Computed properties of CaScGe2 (Amm2)

CaScGe2 was modelled from YScGe2 (Amm2) by replacing Y by Ca.

How was it computed?
Our DFT code relaxed the cell in r2SCAN, with our DFT code's soft PAW datasets, plane waves to 500 eV, Gaussian smearing of 0.1 eV. A copy was also relaxed with PBEsol (our DFT code).

Computing times, on virtual CPUs of a shared AMD EPYC server
Method | k-points | One run
r2SCAN (our DFT code) | 10×10×10 | 81 s on 1 CPU
PBEsol (our DFT code) | 10×10×10 | 61 s on 1 CPU
MS-B86bl (VASP) | 10×10×10 | not given
TPSS (VASP) | 10×10×10 | not given
HSE06 (our DFT code) | 8×8×8 | 63 s on 4 CPUs
One run is the wall time to compute the 4-atom cell from scratch, at fixed geometry with those k-points, plus any analysis of its bands, orbitals and charges, which differs between methods.

The plasma energy is the unscreened one, from the bands' slopes on the Fermi surface, which was sampled on a fine grid of its own, and not on the k-mesh. It is not the plasmon's energy, which is shifted by transitions between bands. Among metals that have been measured, Drude fits to optical data mostly come within 10% of such values for simple and noble metals. They are up to about 40% lower for transition metals and their compounds, and lower still for strongly correlated ones. The mean over directions is a root mean square. The resistivity is only the part that phonons cause in a perfect, ordered crystal, by the Boltzmann equation with harmonic phonons and no thermal expansion. In tests, half of 74 compounds measured 1.1 to 2 times r2SCAN's value, or 1.2 to 2.1 times PBEsol's, in part from their defects. A quarter measured more, carbides often several times as much, and a few about a third less than was computed. The mean over directions is the inverse of the mean conductivity, and is near a polycrystal's value.

Where are the atoms?
data_CaScGe2
_symmetry_space_group_name_H-M 'Amm2'
_symmetry_Int_Tables_number 38
_cell_length_a 3.85
_cell_length_b 4.253
_cell_length_c 10.543
_cell_angle_alpha 90
_cell_angle_beta 90
_cell_angle_gamma 90
loop_
_atom_site_label
_atom_site_fract_x
_atom_site_fract_y
_atom_site_fract_z
Sc1 0.5 0 0.7304
Ge1 0 0 0.2759
Ge2 0.5 0 0.4387
Ca1 0 0 0.003

What does the calculation predict?
Property | r2SCAN | PBEsol
Formation energy (eV/atom) | −0.732 | −0.718
Volume per atom (Å³) | 21.58 | 20.99
Resistivity from phonons at 300 K (mean over directions), in μΩ cm | 49.7 | 36.0
Drude plasma energy (mean over directions), in eV | 3.33 | 3.39

It has no band gap in r2SCAN. It has none in HSE06 either.

What is known of its stability?
At 0 K, r2SCAN finds no imaginary vibration in a supercell of 256 atoms.